Relaxed structures: CoNiTi2O6

A uniaxial stress strained CoNiTi2O6 along [0001]. Positive strain is tensile. The atoms and the rest of the lattice relaxed, so that the only stress is the imposed one.

CoNiTi2O6 (R3), +0.5% uniaxial strain along [0001], spin-polarized, relaxed in PBEsol (VASP):
{"group": "R3", "cell": {"a": 5.004, "c": 13.715}, "sites": [["Co", "3a", 0, 0, 0.647], ["Ni", "3a", 0, 0, 0.3488], ["O", "9b", 0.0105, 0.6978, 0.7532], ["O", "9b", 0.0333, 0.3537, 0.915], ["Ti", "3a", 0, 0, 0.1443], ["Ti", "3a", 0, 0, 0.8551]]}

CoNiTi2O6 (R3), +1% uniaxial strain along [0001], spin-polarized, relaxed in PBEsol (VASP):
{"group": "R3", "cell": {"a": 4.997, "c": 13.783}, "sites": [["Co", "3a", 0, 0, 0.6473], ["Ni", "3a", 0, 0, 0.3486], ["O", "9b", 0.0104, 0.6976, 0.7533], ["O", "9b", 0.0331, 0.3536, 0.9149], ["Ti", "3a", 0, 0, 0.1444], ["Ti", "3a", 0, 0, 0.8551]]}

CoNiTi2O6 (R3), +1.5% uniaxial strain along [0001], spin-polarized, relaxed in PBEsol (VASP):
{"group": "R3", "cell": {"a": 4.991, "c": 13.851}, "sites": [["Co", "3a", 0, 0, 0.3523], ["Ni", "3a", 0, 0, 0.6517], ["O", "9b", 0.0128, 0.3131, 0.7519], ["O", "9b", 0.0307, 0.677, 0.9133], ["Ti", "3a", 0, 0, 0.145], ["Ti", "3a", 0, 0, 0.8556]]}

CoNiTi2O6 (R3), +1.5% uniaxial strain along [0001], other dimensions held, spin-polarized, relaxed in PBEsol (VASP):
{"group": "R3", "cell": {"a": 5.01, "c": 13.851}, "sites": [["Co", "3a", 0, 0, 0.3527], ["Ni", "3a", 0, 0, 0.6516], ["O", "9b", 0.0134, 0.3133, 0.7519], ["O", "9b", 0.0313, 0.6777, 0.9132], ["Ti", "3a", 0, 0, 0.1449], ["Ti", "3a", 0, 0, 0.8557]]}
